Cubic MoCoNi2 from first principles

MoCoNi2 was derived from FeCoNi2 (F-43m; itself made from Ni3Fe by substitution) by replacing Fe by Mo.

PBEsol: plane-wave DFT (GPAW), gave the structure
SevenNet-l3i5: machine-learned potential, relaxed for itself
PBE: plane-wave DFT (VASP), at the PBEsol geometry

Computing times, on virtual CPUs of a shared server
Method | k-points | One run
PBEsol (GPAW) | 11×11×11 | 4.7 min on 2 CPUs
PBE (VASP) | 11×11×11 | not given
SevenNet-l3i5 | n/a | 1.3 s on 1 CPU
One run is the wall time to compute the 4-atom cell from scratch, at fixed geometry with those k-points, plus any analysis of its bands, orbitals and charges, which differs between methods.

A machine-learned potential finds that this structure, once disturbed, distorts and gains at least 162 meV per atom. The density of states is a broadened average over interpolated bands, and can be 20% or more from the value at the Fermi level itself. The Fermi velocity is from interpolated bands, which at times puts it 10 to 20% too low. The spins were started parallel, and another order may lie lower.

The crystal is cubic (F-43m). Its primitive cell in fractional coordinates:
a, b, c = 4.025, 4.025, 4.025 Å; α, β, γ = 60°, 60°, 60°
Mo 0 0 0
Co 0.25 0.25 0.25
Ni 0.75 0.75 0.75
Ni 0.5 0.5 0.5

Property | Method and value
Formation energy (eV/atom) | PBEsol gives 0.073, SevenNet-l3i5 gives 0.027
Spin moment per atom (μB) | PBEsol gives 0.14, PBE gives 0.20
Volume per atom (Å³) | PBEsol gives 11.52, SevenNet-l3i5 gives 12.00
Density of states at E_F (states/eV per atom) | PBEsol gives 1.14, PBE gives 1.08
Mean Fermi velocity (10⁵ m/s) | PBEsol gives 1.9, PBE gives 1.9

It has no band gap in PBEsol, and the states at the Fermi level are mainly Ni d, Co d and Mo d. In VASP, PBEsol gives a spin moment per atom of 0.07 μB.

At 0 K, SevenNet-l3i5 finds it unstable against strain. In PBEsol it is unstable against its elements.